Relaxed structures from a DFT study of Ga on Be's site in BeO (P63mc)

They can include metastable forms, forms that only their symmetry keeps from distorting, and reference structures, such as a clean host or a free molecule. Many lattices were held, and may come from another functional.

A supercell with the defect (35 Be, 1 Ga and 36 O atoms, charge +1), relaxed in r2SCAN:
72
Lattice="8.0785 0 0 4.0393 6.9962 0 0 0 8.7474" pbc="T T T"
Be 2.757 1.556 0.008
Be 5.325 1.556 0.008
Be 4.041 3.885 0.002
Be 6.7 3.938 0.008
Be 9.46 3.938 0.008
Be 5.416 6.162 0.008
Be 8.08 6.218 0.001
Be 10.744 6.163 0.008
O 4.041 3.885 1.647
O 8.08 6.217 1.649
O 2.689 1.55 1.654
O 5.393 1.55 1.654
O 6.739 3.882 1.654
O 9.421 3.882 1.654
O 5.388 6.224 1.654
O 10.773 6.224 1.654
O 8.08 1.553 1.808
Be 4.038 0.772 2.194
Be 2.695 3.113 2.193
Be 5.38 3.113 2.193
Be 4.038 5.438 2.193
Be 6.736 5.446 2.194
Be 9.418 5.446 2.194
Be 1.387 0.754 2.258
Be 6.689 0.754 2.258
Be 8.077 3.159 2.258
O 4.038 0.778 3.833
O 2.693 3.112 3.834
O 5.382 3.112 3.834
O 4.038 5.441 3.834
O 6.731 5.444 3.833
O 9.422 5.444 3.833
O 1.352 0.775 3.874
O 6.723 0.775 3.874
O 8.077 3.119 3.874
Be 2.709 1.561 4.373
Be 5.373 1.561 4.373
Be 8.08 1.553 4.387
Be 4.041 3.885 4.371
Be 6.72 3.894 4.373
Be 9.44 3.894 4.373
Be 5.388 6.201 4.373
Be 8.08 6.217 4.371
Be 10.772 6.201 4.373
O 2.706 1.559 6.015
O 5.376 1.559 6.015
O 4.041 3.885 6.028
O 6.723 3.892 6.015
O 9.438 3.892 6.015
O 5.388 6.205 6.015
O 8.08 6.217 6.026
O 10.773 6.205 6.015
O 8.08 1.553 6.072
Be 1.388 0.754 6.488
Be 4.038 0.778 6.549
Be 6.688 0.754 6.488
Be 8.077 3.16 6.488
Be 6.732 5.443 6.549
Be 9.423 5.443 6.549
Be 2.696 3.114 6.552
Be 5.379 3.114 6.552
Be 4.038 5.437 6.552
O 1.478 0.702 8.16
O 6.597 0.702 8.16
O 4.038 0.777 8.21
O 2.685 3.107 8.217
O 5.39 3.107 8.217
O 8.077 3.265 8.16
O 6.732 5.444 8.21
O 9.422 5.444 8.21
O 4.038 5.45 8.217
Ga 8.08 1.554 8.736

A supercell with the defect (95 Be, 1 Ga and 96 O atoms, charge +1), relaxed in r2SCAN:
192
Lattice="10.7714 0 0 5.3857 9.3283 0 0 0 13.1211" pbc="T T T"
Be 2.774 1.556 0.007
Be 5.386 1.556 0.003
Be 7.997 1.556 0.007
Be 4.047 3.891 0.002
Be 6.723 3.891 0.002
Be 9.382 3.957 0.007
Be 12.16 3.957 0.007
Be 5.385 6.209 0.002
Be 8.077 6.218 0.003
Be 10.771 6.232 0.001
Be 13.466 6.218 0.003
Be 6.771 8.479 0.007
Be 9.436 8.544 0.001
Be 12.107 8.544 0.001
Be 14.771 8.48 0.007
O 2.69 1.551 1.653
O 5.385 1.555 1.655
O 8.081 1.551 1.653
O 4.037 3.885 1.652
O 6.734 3.885 1.652
O 9.429 3.886 1.653
O 12.113 3.886 1.653
O 5.385 6.221 1.652
O 8.078 6.218 1.655
O 10.771 6.219 1.653
O 13.464 6.218 1.655
O 6.733 8.555 1.653
O 9.425 8.551 1.653
O 12.117 8.551 1.653
O 14.809 8.555 1.653
O 10.771 1.555 1.8
Be 4.049 0.773 2.198
Be 6.723 0.773 2.198
Be 2.698 3.112 2.199
Be 5.386 3.11 2.193
Be 8.074 3.113 2.199
Be 4.04 5.441 2.193
Be 6.732 5.441 2.193
Be 9.424 5.453 2.198
Be 12.119 5.453 2.198
Be 5.386 7.768 2.199
Be 8.088 7.767 2.198
Be 10.772 7.774 2.193
Be 13.456 7.767 2.198
Be 1.392 0.751 2.257
Be 9.38 0.751 2.257
Be 10.772 3.162 2.258
O 4.04 0.778 3.842
O 6.732 0.778 3.842
O 2.691 3.109 3.843
O 5.386 3.11 3.839
O 8.08 3.109 3.843
O 4.04 5.442 3.839
O 6.732 5.442 3.839
O 9.425 5.442 3.842
O 12.119 5.442 3.842
O 5.386 7.776 3.843
O 8.079 7.773 3.842
O 10.772 7.774 3.839
O 13.465 7.773 3.842
O 1.357 0.772 3.869
O 9.415 0.772 3.869
O 10.772 3.121 3.869
Be 2.702 1.557 4.394
Be 5.385 1.556 4.379
Be 8.069 1.557 4.394
Be 10.771 1.554 4.398
Be 4.042 3.888 4.378
Be 6.729 3.888 4.378
Be 9.418 3.894 4.394
Be 12.125 3.894 4.394
Be 5.385 6.216 4.378
Be 8.077 6.218 4.379
Be 10.771 6.221 4.379
Be 13.466 6.218 4.379
Be 6.735 8.541 4.394
Be 9.427 8.55 4.379
Be 12.116 8.55 4.379
Be 14.808 8.541 4.394
O 2.694 1.555 6.035
O 5.385 1.555 6.026
O 8.076 1.555 6.035
O 10.771 1.554 6.038
O 4.04 3.887 6.025
O 6.731 3.887 6.025
O 9.423 3.888 6.035
O 12.119 3.888 6.035
O 5.385 6.217 6.025
O 8.078 6.218 6.026
O 10.771 6.219 6.026
O 13.464 6.218 6.026
O 6.732 8.549 6.035
O 14.81 8.549 6.035
O 9.425 8.55 6.026
O 12.117 8.55 6.026
Be 1.349 0.776 6.565
Be 4.043 0.776 6.56
Be 6.729 0.776 6.56
Be 9.423 0.776 6.565
Be 2.698 3.112 6.562
Be 5.386 3.11 6.559
Be 8.074 3.112 6.562
Be 10.772 3.112 6.565
Be 4.04 5.441 6.559
Be 6.732 5.441 6.559
Be 9.425 5.446 6.56
Be 12.118 5.446 6.56
Be 5.386 7.768 6.562
Be 8.082 7.771 6.56
Be 10.772 7.774 6.56
Be 13.461 7.771 6.56
O 1.345 0.779 8.223
O 4.042 0.776 8.209
O 6.73 0.776 8.209
O 9.427 0.779 8.223
O 2.697 3.112 8.21
O 5.386 3.11 8.212
O 8.075 3.112 8.21
O 10.772 3.108 8.223
O 4.04 5.441 8.212
O 6.732 5.441 8.212
O 9.425 5.445 8.209
O 12.118 5.445 8.209
O 5.386 7.769 8.21
O 8.082 7.772 8.209
O 10.772 7.774 8.212
O 13.462 7.772 8.209
Be 2.704 1.559 8.73
Be 5.385 1.556 8.739
Be 8.067 1.559 8.73
Be 10.771 1.555 8.737
Be 4.043 3.889 8.742
Be 6.728 3.889 8.742
Be 9.415 3.894 8.73
Be 12.127 3.894 8.73
Be 5.385 6.215 8.742
Be 8.077 6.218 8.739
Be 10.771 6.221 8.741
Be 13.465 6.218 8.739
Be 6.734 8.539 8.73
Be 9.427 8.55 8.741
Be 12.116 8.55 8.741
Be 14.809 8.539 8.73
O 2.706 1.558 10.384
O 5.385 1.557 10.394
O 8.065 1.558 10.384
O 10.771 1.555 10.445
O 4.04 3.887 10.401
O 6.73 3.887 10.401
O 9.415 3.896 10.384
O 12.128 3.896 10.384
O 5.385 6.217 10.401
O 8.076 6.218 10.394
O 10.771 6.219 10.398
O 13.466 6.218 10.394
O 6.735 8.537 10.384
O 14.807 8.537 10.384
O 9.425 8.55 10.398
O 12.117 8.55 10.398
Be 1.394 0.75 10.857
Be 4.053 0.776 10.922
Be 6.719 0.776 10.922
Be 9.378 0.75 10.857
Be 2.7 3.113 10.92
Be 5.386 3.111 10.929
Be 8.072 3.114 10.92
Be 10.771 3.164 10.857
Be 4.04 5.441 10.929
Be 6.731 5.441 10.929
Be 9.42 5.454 10.922
Be 12.123 5.454 10.922
Be 5.386 7.766 10.92
Be 8.087 7.763 10.922
Be 10.772 7.774 10.929
Be 13.456 7.763 10.922
O 1.488 0.695 12.533
O 9.285 0.696 12.533
O 10.771 3.273 12.533
O 4.064 0.775 12.583
O 6.708 0.775 12.583
O 2.686 3.106 12.588
O 5.386 3.11 12.588
O 8.086 3.106 12.588
O 4.04 5.441 12.588
O 6.732 5.441 12.588
O 9.415 5.465 12.583
O 12.128 5.465 12.583
O 5.386 7.781 12.588
O 8.094 7.754 12.583
O 10.772 7.774 12.585
O 13.45 7.754 12.583
Ga 10.772 1.555 13.098

A supercell with the defect (35 Be, 1 Ga and 36 O atoms, charge +1), relaxed in HSE06 with r2SCAN's correction to the forces for the k-mesh:
72
Lattice="8.0527 0 0 4.0263 6.9738 0 0 0 8.7199" pbc="T T T"
Be 2.747 1.55 0.008
Be 5.308 1.55 0.008
Be 4.028 3.873 0.002
Be 6.68 3.925 0.008
Be 9.428 3.926 0.008
Be 5.399 6.143 0.008
Be 10.709 6.144 0.008
Be 8.054 6.198 0
O 2.68 1.545 1.648
O 5.376 1.545 1.648
O 4.028 3.873 1.641
O 6.718 3.87 1.648
O 9.391 3.87 1.648
O 5.37 6.204 1.648
O 8.054 6.197 1.642
O 10.739 6.204 1.648
O 8.055 1.548 1.802
Be 4.025 0.77 2.186
Be 2.687 3.103 2.186
Be 5.363 3.103 2.186
Be 4.025 5.421 2.186
Be 6.714 5.428 2.186
Be 9.388 5.428 2.186
Be 1.382 0.752 2.252
Be 6.668 0.752 2.252
Be 8.051 3.148 2.252
O 4.025 0.775 3.821
O 2.684 3.102 3.822
O 5.365 3.102 3.822
O 4.025 5.424 3.822
O 6.71 5.426 3.821
O 9.392 5.426 3.821
O 1.348 0.772 3.864
O 6.702 0.772 3.864
O 8.051 3.109 3.864
Be 8.054 1.549 4.376
Be 2.7 1.556 4.36
Be 5.355 1.556 4.36
Be 4.028 3.873 4.357
Be 6.698 3.882 4.36
Be 9.41 3.882 4.36
Be 5.37 6.181 4.36
Be 8.054 6.198 4.357
Be 10.738 6.181 4.36
O 2.698 1.555 5.996
O 5.359 1.555 5.996
O 4.028 3.873 6.009
O 6.701 3.88 5.996
O 9.408 3.88 5.996
O 5.371 6.184 5.996
O 8.054 6.198 6.005
O 10.738 6.184 5.996
O 8.055 1.548 6.054
Be 1.383 0.752 6.47
Be 4.025 0.775 6.528
Be 6.667 0.752 6.47
Be 2.688 3.104 6.531
Be 5.362 3.104 6.531
Be 8.051 3.15 6.47
Be 4.025 5.419 6.531
Be 6.71 5.426 6.528
Be 9.392 5.426 6.528
O 1.471 0.701 8.135
O 6.578 0.701 8.135
O 8.051 3.252 8.135
O 4.025 0.774 8.182
O 2.676 3.097 8.191
O 5.373 3.097 8.191
O 4.025 5.433 8.191
O 6.711 5.427 8.182
O 9.391 5.427 8.182
Ga 8.055 1.548 8.71

A supercell with the defect (35 Be, 1 Ga and 36 O atoms, charge +1), relaxed in PBEsol with r2SCAN's correction to the forces for the k-mesh:
72
Lattice="8.0834 0 0 4.0417 7.0004 0 0 0 8.7516" pbc="T T T"
Be 2.757 1.558 0.008
Be 5.33 1.558 0.009
Be 4.043 3.888 0.001
Be 6.704 3.939 0.008
Be 9.466 3.939 0.008
Be 5.418 6.167 0.008
Be 8.085 6.221 0
Be 10.752 6.167 0.008
O 4.044 3.888 1.647
O 8.085 6.221 1.648
O 2.691 1.551 1.654
O 5.396 1.551 1.654
O 6.743 3.884 1.654
O 9.427 3.884 1.654
O 5.391 6.227 1.654
O 10.78 6.227 1.654
O 8.085 1.554 1.812
Be 4.04 0.773 2.194
Be 2.697 3.115 2.194
Be 5.383 3.115 2.194
Be 4.04 5.441 2.194
Be 6.74 5.449 2.194
Be 9.424 5.449 2.194
Be 1.388 0.755 2.259
Be 6.693 0.755 2.259
Be 8.082 3.161 2.259
O 4.04 0.778 3.835
O 2.695 3.114 3.836
O 5.385 3.114 3.836
O 4.04 5.444 3.836
O 6.735 5.447 3.835
O 9.428 5.447 3.835
O 1.353 0.775 3.878
O 6.727 0.775 3.878
O 8.082 3.121 3.878
Be 2.711 1.562 4.376
Be 5.376 1.562 4.376
Be 8.085 1.554 4.392
Be 4.043 3.888 4.374
Be 6.724 3.896 4.376
Be 9.446 3.896 4.376
Be 5.391 6.205 4.376
Be 8.085 6.221 4.373
Be 10.779 6.205 4.376
O 2.708 1.561 6.018
O 5.379 1.561 6.018
O 4.044 3.888 6.031
O 6.726 3.894 6.018
O 9.444 3.894 6.018
O 5.391 6.208 6.018
O 8.085 6.221 6.027
O 10.78 6.207 6.018
O 8.085 1.554 6.075
Be 1.386 0.756 6.493
Be 6.694 0.755 6.493
Be 8.082 3.16 6.492
Be 4.04 0.778 6.552
Be 2.698 3.115 6.555
Be 5.383 3.115 6.555
Be 4.04 5.44 6.555
Be 6.736 5.447 6.552
Be 9.428 5.447 6.552
O 1.477 0.703 8.163
O 6.602 0.703 8.163
O 4.04 0.777 8.212
O 2.687 3.109 8.22
O 5.394 3.109 8.22
O 8.082 3.267 8.163
O 6.737 5.448 8.212
O 9.427 5.448 8.212
O 4.04 5.453 8.22
Ga 8.085 1.555 8.743
